Relaxed structures: MgB2

Films of MgB2 with (11-20) faces were cut to different thicknesses. Each has the bulk's composition, and bare surfaces. The in-plane lattice was held at the bulk's, and all atoms relaxed.

The (11-20) surface of MgB2 (P6/mmm), 4.6 Å film, relaxed in PBE (GPAW):
9
Lattice="3.5164 0 0 0 5.327 0 0 0 16.0779" pbc="T T F"
Mg 0 2.664 6.363
B 1.758 0.802 6.678
B 1.758 4.525 6.678
Mg 0 0 8.039
B 1.758 1.834 8.039
B 1.758 3.493 8.039
B 1.758 0.802 9.4
B 1.758 4.525 9.4
Mg 0 2.664 9.715

The (11-20) surface of MgB2 (P6/mmm), 6.2 Å film, relaxed in PBE (GPAW):
12
Lattice="3.5164 0 0 0 5.327 0 0 0 17.6169" pbc="T T F"
Mg 0 2.664 6.394
B 1.758 0.791 6.677
B 1.758 4.536 6.677
B 1.758 1.81 7.991
B 1.758 3.517 7.991
Mg 0 0 8.061
B 1.758 0.853 9.625
Mg 0 2.664 9.556
B 1.758 4.474 9.625
B 1.758 1.873 10.939
B 1.758 3.454 10.939
Mg 0 0 11.223

The (11-20) surface of MgB2 (P6/mmm), 7.7 Å film, relaxed in PBE (GPAW):
15
Lattice="3.5164 0 0 0 5.327 0 0 0 19.1558" pbc="T T F"
Mg 0 2.664 6.371
B 1.758 0.791 6.675
B 1.758 4.536 6.675
B 1.758 1.807 8.03
B 1.758 3.52 8.03
Mg 0 0 8.068
B 1.758 0.865 9.578
Mg 0 2.664 9.578
B 1.758 4.462 9.578
Mg 0 0 11.088
B 1.758 1.807 11.126
B 1.758 3.52 11.126
B 1.758 0.791 12.48
B 1.758 4.536 12.48
Mg 0 2.664 12.785
